Relaxed structures: VCr7

In VCr7 at 6 GPa, every V atom was replaced by Mo or Ta. Each began in the structure of VCr7, and the atoms and the lattice relaxed at 6 GPa within its symmetry.

VCr7 (I4/mmm), at 6 GPa, relaxed in LDA (VASP):
{"group": "I4/mmm", "cell": {"a": 3.934, "c": 11.138}, "sites": [["Cr", "2b", 0, 0, 0.5], ["Cr", "4e", 0, 0, 0.2498], ["Cr", "8g", 0, 0.5, 0.1262], ["V", "2a", 0, 0, 0]]}

VCr7 (I4/mmm), at 6 GPa, relaxed in TM (VASP):
{"group": "I4/mmm", "cell": {"a": 3.979, "c": 11.277}, "sites": [["Cr", "2b", 0, 0, 0.5], ["Cr", "4e", 0, 0, 0.2498], ["Cr", "8g", 0, 0.5, 0.1265], ["V", "2a", 0, 0, 0]]}

VCr7 (I4/mmm), at 6 GPa, relaxed in r2SCAN+SOC (our DFT code):
{"group": "I4/mmm", "cell": {"a": 3.993, "c": 11.318}, "sites": [["Cr", "2b", 0, 0, 0.5], ["Cr", "4e", 0, 0, 0.2497], ["Cr", "8g", 0, 0.5, 0.1263], ["V", "2a", 0, 0, 0]]}

MoCr7 (I4/mmm), at 6 GPa, relaxed in r2SCAN (our DFT code):
{"group": "I4/mmm", "cell": {"a": 4.039, "c": 11.441}, "sites": [["Cr", "2b", 0, 0, 0.5], ["Cr", "4e", 0, 0, 0.2511], ["Cr", "8g", 0, 0.5, 0.1282], ["Mo", "2a", 0, 0, 0]]}

MoCr7 (I4/mmm), at 6 GPa, relaxed in PBEsol (our DFT code):
{"group": "I4/mmm", "cell": {"a": 4.017, "c": 11.383}, "sites": [["Cr", "2b", 0, 0, 0.5], ["Cr", "4e", 0, 0, 0.2511], ["Cr", "8g", 0, 0.5, 0.1283], ["Mo", "2a", 0, 0, 0]]}

MoCr7 (I4/mmm), at 6 GPa, relaxed in LDA (VASP):
{"group": "I4/mmm", "cell": {"a": 3.98, "c": 11.283}, "sites": [["Cr", "2b", 0, 0, 0.5], ["Cr", "4e", 0, 0, 0.2512], ["Cr", "8g", 0, 0.5, 0.1288], ["Mo", "2a", 0, 0, 0]]}

MoCr7 (I4/mmm), at 6 GPa, relaxed in HSE06 (our DFT code):
{"group": "I4/mmm", "cell": {"a": 4.019, "c": 11.367}, "sites": [["Cr", "2b", 0, 0, 0.5], ["Cr", "4e", 0, 0, 0.2508], ["Cr", "8g", 0, 0.5, 0.1284], ["Mo", "2a", 0, 0, 0]]}

TaCr7 (I4/mmm), at 6 GPa, relaxed in r2SCAN (our DFT code):
{"group": "I4/mmm", "cell": {"a": 4.062, "c": 11.563}, "sites": [["Cr", "2b", 0, 0, 0.5], ["Cr", "4e", 0, 0, 0.2503], ["Cr", "8g", 0, 0.5, 0.1304], ["Ta", "2a", 0, 0, 0]]}

TaCr7 (I4/mmm), at 6 GPa, relaxed in PBEsol (our DFT code):
{"group": "I4/mmm", "cell": {"a": 4.04, "c": 11.498}, "sites": [["Cr", "2b", 0, 0, 0.5], ["Cr", "4e", 0, 0, 0.2505], ["Cr", "8g", 0, 0.5, 0.1303], ["Ta", "2a", 0, 0, 0]]}

TaCr7 (I4/mmm), at 6 GPa, relaxed in LDA (VASP):
{"group": "I4/mmm", "cell": {"a": 4.003, "c": 11.399}, "sites": [["Cr", "2b", 0, 0, 0.5], ["Cr", "4e", 0, 0, 0.2507], ["Cr", "8g", 0, 0.5, 0.1307], ["Ta", "2a", 0, 0, 0]]}

TaCr7 (I4/mmm), at 6 GPa, relaxed in TM (VASP):
{"group": "I4/mmm", "cell": {"a": 4.047, "c": 11.527}, "sites": [["Cr", "2b", 0, 0, 0.5], ["Cr", "4e", 0, 0, 0.2504], ["Cr", "8g", 0, 0.5, 0.1308], ["Ta", "2a", 0, 0, 0]]}

TaCr7 (I4/mmm), at 6 GPa, relaxed in r2SCAN+SOC (our DFT code):
{"group": "I4/mmm", "cell": {"a": 4.062, "c": 11.558}, "sites": [["Cr", "2b", 0, 0, 0.5], ["Cr", "4e", 0, 0, 0.2503], ["Cr", "8g", 0, 0.5, 0.1304], ["Ta", "2a", 0, 0, 0]]}

TaCr7 (I4/mmm), at 6 GPa, relaxed in HSE06 (our DFT code):
{"group": "I4/mmm", "cell": {"a": 4.044, "c": 11.494}, "sites": [["Cr", "2b", 0, 0, 0.5], ["Cr", "4e", 0, 0, 0.2499], ["Cr", "8g", 0, 0.5, 0.1308], ["Ta", "2a", 0, 0, 0]]}
